Relaxed structures: FeTaO4

Biaxial strain was applied to FeTaO4 in the (001) plane. Positive strain is tensile. The atoms and the rest of the lattice relaxed, so that the only stress is the imposed one.

FeTaO4 (I-4m2), spin-polarized, relaxed in HSE06:
{"group": "I-4m2", "cell": {"a": 3.853, "c": 9.958}, "sites": [["Fe", "2a", 0, 0, 0], ["O", "4e", 0, 0, 0.2124], ["O", "4f", 0, 0.5, 0.5508], ["Ta", "2d", 0, 0.5, 0.75]]}

FeTaO4 (started in I-4m2), spin-polarized, relaxed in PBEsol:
{"group": "F222", "cell": {"a": 5.427, "b": 5.429, "c": 9.914}, "sites": [["Fe", "4a", 0, 0, 0], ["O", "8g", 0, 0, 0.2129], ["O", "8h", 0.25, 0.25, 0.0482], ["Ta", "4c", 0.25, 0.25, 0.25]]}

FeTaO4 (started in I-4m2), spin-polarized, relaxed in r2SCAN:
{"group": "F222", "cell": {"a": 5.453, "b": 5.454, "c": 9.924}, "sites": [["Fe", "4a", 0, 0, 0], ["O", "8g", 0, 0, 0.2133], ["O", "8h", 0.25, 0.25, 0.0492], ["Ta", "4c", 0.25, 0.25, 0.25]]}

FeTaO4 (started in I-4m2), spin-polarized, relaxed in r2SCAN+rVV10:
{"group": "F222", "cell": {"a": 5.448, "b": 5.449, "c": 9.861}, "sites": [["Fe", "4a", 0, 0, 0], ["O", "8g", 0, 0, 0.2137], ["O", "8h", 0.25, 0.25, 0.0481], ["Ta", "4c", 0.25, 0.25, 0.25]]}

FeTaO4 (I-4m2), -1.2% biaxial strain in the (001) plane, spin-polarized, relaxed in HSE06:
{"group": "I-4m2", "cell": {"a": 3.807, "c": 10.132}, "sites": [["Fe", "2a", 0, 0, 0], ["O", "4e", 0, 0, 0.2105], ["O", "4f", 0, 0.5, 0.553], ["Ta", "2d", 0, 0.5, 0.75]]}

FeTaO4 (I-4m2), -1.2% biaxial strain in the (001) plane, spin-polarized, relaxed in PBEsol:
{"group": "F222", "cell": {"a": 5.362, "b": 5.364, "c": 10.089}, "sites": [["Fe", "4a", 0, 0, 0], ["O", "8g", 0, 0, 0.2104], ["O", "8h", 0.25, 0.25, 0.0503], ["Ta", "4c", 0.25, 0.25, 0.25]]}

FeTaO4 (I-4m2), -1.2% biaxial strain in the (001) plane, spin-polarized, relaxed in r2SCAN:
{"group": "F222", "cell": {"a": 5.388, "b": 5.389, "c": 10.1}, "sites": [["Fe", "4a", 0, 0, 0], ["O", "8g", 0, 0, 0.2111], ["O", "8h", 0.25, 0.25, 0.0515], ["Ta", "4c", 0.25, 0.25, 0.25]]}

FeTaO4 (I-4m2), -1.2% biaxial strain in the (001) plane, spin-polarized, relaxed in r2SCAN+rVV10:
{"group": "F222", "cell": {"a": 5.383, "b": 5.384, "c": 10.04}, "sites": [["Fe", "4a", 0, 0, 0], ["O", "8g", 0, 0, 0.2114], ["O", "8h", 0.25, 0.25, 0.0505], ["Ta", "4c", 0.25, 0.25, 0.25]]}

FeTaO4 (I-4m2), -2.4% biaxial strain in the (001) plane, spin-polarized, relaxed in HSE06:
{"group": "I-4m2", "cell": {"a": 3.76, "c": 10.32}, "sites": [["Fe", "2a", 0, 0, 0], ["O", "4e", 0, 0, 0.2084], ["O", "4f", 0, 0.5, 0.5553], ["Ta", "2d", 0, 0.5, 0.75]]}

FeTaO4 (I-4m2), -2.4% biaxial strain in the (001) plane, spin-polarized, relaxed in PBEsol:
{"group": "F222", "cell": {"a": 5.297, "b": 5.299, "c": 10.272}, "sites": [["Fe", "4a", 0, 0, 0], ["O", "8g", 0, 0, 0.2078], ["O", "8h", 0.25, 0.25, 0.0525], ["Ta", "4c", 0.25, 0.25, 0.25]]}

FeTaO4 (I-4m2), -2.4% biaxial strain in the (001) plane, spin-polarized, relaxed in r2SCAN:
{"group": "F222", "cell": {"a": 5.322, "b": 5.323, "c": 10.291}, "sites": [["Fe", "4a", 0, 0, 0], ["O", "8g", 0, 0, 0.2088], ["O", "8h", 0.25, 0.25, 0.0538], ["Ta", "4c", 0.25, 0.25, 0.25]]}

FeTaO4 (I-4m2), -2.4% biaxial strain in the (001) plane, spin-polarized, relaxed in r2SCAN+rVV10:
{"group": "F222", "cell": {"a": 5.318, "b": 5.319, "c": 10.232}, "sites": [["Fe", "4a", 0, 0, 0], ["O", "8g", 0, 0, 0.209], ["O", "8h", 0.25, 0.25, 0.053], ["Ta", "4c", 0.25, 0.25, 0.25]]}

FeTaO4 (I-4m2), -3.6% biaxial strain in the (001) plane, spin-polarized, relaxed in HSE06:
{"group": "I-4m2", "cell": {"a": 3.714, "c": 10.521}, "sites": [["Fe", "2a", 0, 0, 0], ["O", "4e", 0, 0, 0.2064], ["O", "4f", 0, 0.5, 0.5576], ["Ta", "2d", 0, 0.5, 0.75]]}

FeTaO4 (I-4m2), -3.6% biaxial strain in the (001) plane, spin-polarized, relaxed in PBEsol:
{"group": "F222", "cell": {"a": 5.232, "b": 5.233, "c": 10.464}, "sites": [["Fe", "4a", 0, 0, 0], ["O", "8g", 0, 0, 0.2052], ["O", "8h", 0.25, 0.25, 0.0546], ["Ta", "4c", 0.25, 0.25, 0.25]]}

FeTaO4 (I-4m2), -3.6% biaxial strain in the (001) plane, spin-polarized, relaxed in r2SCAN:
{"group": "F222", "cell": {"a": 5.257, "b": 5.258, "c": 10.492}, "sites": [["Fe", "4a", 0, 0, 0], ["O", "8g", 0, 0, 0.2065], ["O", "8h", 0.25, 0.25, 0.0562], ["Ta", "4c", 0.25, 0.25, 0.25]]}

FeTaO4 (I-4m2), -3.6% biaxial strain in the (001) plane, spin-polarized, relaxed in r2SCAN+rVV10:
{"group": "F222", "cell": {"a": 5.252, "b": 5.253, "c": 10.435}, "sites": [["Fe", "4a", 0, 0, 0], ["O", "8g", 0, 0, 0.2065], ["O", "8h", 0.25, 0.25, 0.0554], ["Ta", "4c", 0.25, 0.25, 0.25]]}

FeTaO4 (I-4m2), -3.6% biaxial strain in the (001) plane, other dimensions held, spin-polarized, relaxed in HSE06:
{"group": "I-4m2", "cell": {"a": 3.714, "c": 9.958}, "sites": [["Fe", "2a", 0, 0, 0], ["O", "4e", 0, 0, 0.2089], ["O", "4f", 0, 0.5, 0.5505], ["Ta", "2d", 0, 0.5, 0.75]]}

FeTaO4 (I-4m2), -3.6% biaxial strain in the (001) plane, other dimensions held, spin-polarized, relaxed in PBEsol:
{"group": "F222", "cell": {"a": 5.232, "b": 5.233, "c": 9.914}, "sites": [["Fe", "4a", 0, 0, 0], ["O", "8g", 0, 0, 0.2082], ["O", "8h", 0.25, 0.25, 0.0472], ["Ta", "4c", 0.25, 0.25, 0.25]]}

FeTaO4 (I-4m2), -3.6% biaxial strain in the (001) plane, other dimensions held, spin-polarized, relaxed in r2SCAN:
{"group": "F222", "cell": {"a": 5.257, "b": 5.258, "c": 9.924}, "sites": [["Fe", "4a", 0, 0, 0], ["O", "8g", 0, 0, 0.2095], ["O", "8h", 0.25, 0.25, 0.0487], ["Ta", "4c", 0.25, 0.25, 0.25]]}

FeTaO4 (I-4m2), -3.6% biaxial strain in the (001) plane, other dimensions held, spin-polarized, relaxed in r2SCAN+rVV10:
{"group": "F222", "cell": {"a": 5.252, "b": 5.253, "c": 9.861}, "sites": [["Fe", "4a", 0, 0, 0], ["O", "8g", 0, 0, 0.2099], ["O", "8h", 0.25, 0.25, 0.0477], ["Ta", "4c", 0.25, 0.25, 0.25]]}
